Relaxed structures: Sc2Au2O3Se3

A uniaxial stress strained Sc2Au2O3Se3 along [100]. Positive strain is tensile. Indices refer to the conventional cell of the ordered crystal (C2). The atoms and the rest of the lattice relaxed, so that the only stress is the imposed one.

Sc2Au2O3Se3 (C2), unstable to distortion according to a learned potential, relaxed in PBEsol (VASP):
{"group": "C2", "cell": {"a": 12.086, "b": 3.954, "c": 8.931, "beta": 124.47}, "sites": [["Au", "4c", 0.172, 0.2256, 0.0723], ["O", "2a", 0, 0.4572, 0], ["O", "4c", 0.1552, 0.5258, 0.8674], ["Sc", "4c", 0.0359, 0.4839, 0.319], ["Se", "2b", 0, 0.9808, 0.5], ["Se", "4c", 0.1964, 0.9777, 0.334]]}

Sc2Au2O3Se3 (C2), -1% uniaxial strain along [100], relaxed in PBEsol (VASP):
{"group": "C2", "cell": {"a": 11.965, "b": 3.97, "c": 8.954, "beta": 124.13}, "sites": [["Au", "4c", 0.1716, 0.2247, 0.072], ["O", "2a", 0, 0.461, 0], ["O", "4c", 0.1553, 0.5192, 0.8672], ["Sc", "4c", 0.0361, 0.4853, 0.3204], ["Se", "2b", 0, 0.9816, 0.5], ["Se", "4c", 0.1953, 0.9816, 0.333]]}

Sc2Au2O3Se3 (C2), -0.5% uniaxial strain along [100], relaxed in PBEsol (VASP):
{"group": "C2", "cell": {"a": 12.026, "b": 3.963, "c": 8.94, "beta": 124.29}, "sites": [["Au", "4c", 0.1718, 0.2252, 0.0721], ["O", "2a", 0, 0.459, 0], ["O", "4c", 0.1552, 0.5229, 0.8673], ["Sc", "4c", 0.0361, 0.4844, 0.3197], ["Se", "2b", 0, 0.9811, 0.5], ["Se", "4c", 0.1959, 0.9794, 0.3335]]}

Sc2Au2O3Se3 (C2), +0.5% uniaxial strain along [100], relaxed in PBEsol (VASP):
{"group": "C2", "cell": {"a": 12.146, "b": 3.945, "c": 8.924, "beta": 124.64}, "sites": [["Au", "4c", 0.1722, 0.2261, 0.0725], ["O", "2a", 0, 0.4556, 0], ["O", "4c", 0.1552, 0.5286, 0.8674], ["Sc", "4c", 0.0358, 0.4834, 0.3184], ["Se", "2b", 0, 0.9807, 0.5], ["Se", "4c", 0.1969, 0.9759, 0.3345]]}

Sc2Au2O3Se3 (C2), +1% uniaxial strain along [100], relaxed in PBEsol (VASP):
{"group": "C2", "cell": {"a": 12.207, "b": 3.937, "c": 8.917, "beta": 124.82}, "sites": [["Au", "4c", 0.1724, 0.2265, 0.0727], ["O", "2a", 0, 0.4539, 0], ["O", "4c", 0.1552, 0.5313, 0.8675], ["Sc", "4c", 0.0356, 0.483, 0.3177], ["Se", "2b", 0, 0.9805, 0.5], ["Se", "4c", 0.1974, 0.9741, 0.3349]]}

Sc2Au2O3Se3 (C2), +1% uniaxial strain along [100], other dimensions held, relaxed in PBEsol (VASP):
{"group": "C2", "cell": {"a": 12.207, "b": 3.954, "c": 8.96, "beta": 124.74}, "sites": [["Au", "4c", 0.172, 0.2244, 0.0723], ["O", "2a", 0, 0.4526, 0], ["O", "4c", 0.1556, 0.5276, 0.8679], ["Sc", "4c", 0.0349, 0.4849, 0.3177], ["Se", "2b", 0, 0.9818, 0.5], ["Se", "4c", 0.1959, 0.9779, 0.3339]]}
